Relaxed structures: SrHfIr2Al

In SrHfIr2Al, every Hf atom was replaced by Nb or Ta. Each began in the structure of SrHfIr2Al, and the atoms and the lattice relaxed within its symmetry.

SrHfIr2Al (I-4m2), relaxed in PBEsol+SOC (VASP):
{"group": "I-4m2", "cell": {"a": 4.243, "c": 11.297}, "sites": [["Al", "2d", 0, 0.5, 0.75], ["Hf", "2c", 0, 0.5, 0.25], ["Ir", "4e", 0, 0, 0.3852], ["Sr", "2a", 0, 0, 0]]}

SrHfIr2Al (I-4m2), relaxed in LAK (VASP):
{"group": "I-4m2", "cell": {"a": 4.284, "c": 11.59}, "sites": [["Al", "2d", 0, 0.5, 0.75], ["Hf", "2c", 0, 0.5, 0.25], ["Ir", "4e", 0, 0, 0.384], ["Sr", "2a", 0, 0, 0]]}

SrHfIr2Al (I-4m2), relaxed in LDA (SIESTA):
{"group": "I-4m2", "cell": {"a": 4.201, "c": 11.227}, "sites": [["Al", "2d", 0, 0.5, 0.75], ["Hf", "2c", 0, 0.5, 0.25], ["Ir", "4e", 0, 0, 0.3848], ["Sr", "2a", 0, 0, 0]]}

SrNbIr2Al (I-4m2), relaxed in PBEsol+SOC (VASP):
{"group": "I-4m2", "cell": {"a": 4.232, "c": 11.029}, "sites": [["Al", "2d", 0, 0.5, 0.75], ["Ir", "4e", 0, 0, 0.383], ["Nb", "2c", 0, 0.5, 0.25], ["Sr", "2a", 0, 0, 0]]}

SrNbIr2Al (I-4m2), relaxed in LAK (VASP):
{"group": "I-4m2", "cell": {"a": 4.268, "c": 11.308}, "sites": [["Al", "2d", 0, 0.5, 0.75], ["Ir", "4e", 0, 0, 0.3808], ["Nb", "2c", 0, 0.5, 0.25], ["Sr", "2a", 0, 0, 0]]}

SrNbIr2Al (I-4m2), relaxed in LDA (SIESTA):
{"group": "I-4m2", "cell": {"a": 4.207, "c": 10.881}, "sites": [["Al", "2d", 0, 0.5, 0.75], ["Ir", "4e", 0, 0, 0.3827], ["Nb", "2c", 0, 0.5, 0.25], ["Sr", "2a", 0, 0, 0]]}

SrTaIr2Al (I-4m2), relaxed in PBEsol+SOC (VASP):
{"group": "I-4m2", "cell": {"a": 4.21, "c": 11.122}, "sites": [["Al", "2d", 0, 0.5, 0.75], ["Ir", "4e", 0, 0, 0.3817], ["Sr", "2a", 0, 0, 0], ["Ta", "2c", 0, 0.5, 0.25]]}

SrTaIr2Al (I-4m2), relaxed in LAK (VASP):
{"group": "I-4m2", "cell": {"a": 4.243, "c": 11.469}, "sites": [["Al", "2d", 0, 0.5, 0.75], ["Ir", "4e", 0, 0, 0.379], ["Sr", "2a", 0, 0, 0], ["Ta", "2c", 0, 0.5, 0.25]]}

SrTaIr2Al (I-4m2), relaxed in LDA (SIESTA):
{"group": "I-4m2", "cell": {"a": 4.183, "c": 11.004}, "sites": [["Al", "2d", 0, 0.5, 0.75], ["Ir", "4e", 0, 0, 0.3815], ["Sr", "2a", 0, 0, 0], ["Ta", "2c", 0, 0.5, 0.25]]}

SrTaIr2Al (I-4m2), held on the lattice of SrHfIr2Al, relaxed in r2SCAN (our DFT code):
{"group": "I-4m2", "cell": {"a": 4.273, "c": 11.371}, "sites": [["Al", "2d", 0, 0.5, 0.75], ["Ir", "4e", 0, 0, 0.3783], ["Sr", "2a", 0, 0, 0], ["Ta", "2c", 0, 0.5, 0.25]]}

SrTaIr2Al (I-4m2), held on the lattice of SrHfIr2Al, relaxed in PBEsol (our DFT code):
{"group": "I-4m2", "cell": {"a": 4.243, "c": 11.309}, "sites": [["Al", "2d", 0, 0.5, 0.75], ["Ir", "4e", 0, 0, 0.3797], ["Sr", "2a", 0, 0, 0], ["Ta", "2c", 0, 0.5, 0.25]]}

SrTaIr2Al (I-4m2), held on the lattice of SrHfIr2Al, relaxed in PBEsol+SOC (VASP):
{"group": "I-4m2", "cell": {"a": 4.243, "c": 11.297}, "sites": [["Al", "2d", 0, 0.5, 0.75], ["Ir", "4e", 0, 0, 0.3805], ["Sr", "2a", 0, 0, 0], ["Ta", "2c", 0, 0.5, 0.25]]}

SrTaIr2Al (I-4m2), held on the lattice of SrHfIr2Al, relaxed in LAK (VASP):
{"group": "I-4m2", "cell": {"a": 4.283, "c": 11.593}, "sites": [["Al", "2d", 0, 0.5, 0.75], ["Ir", "4e", 0, 0, 0.377], ["Sr", "2a", 0, 0, 0], ["Ta", "2c", 0, 0.5, 0.25]]}

SrTaIr2Al (I-4m2), held on the lattice of SrHfIr2Al, relaxed in LDA (SIESTA):
{"group": "I-4m2", "cell": {"a": 4.201, "c": 11.228}, "sites": [["Al", "2d", 0, 0.5, 0.75], ["Ir", "4e", 0, 0, 0.3804], ["Sr", "2a", 0, 0, 0], ["Ta", "2c", 0, 0.5, 0.25]]}
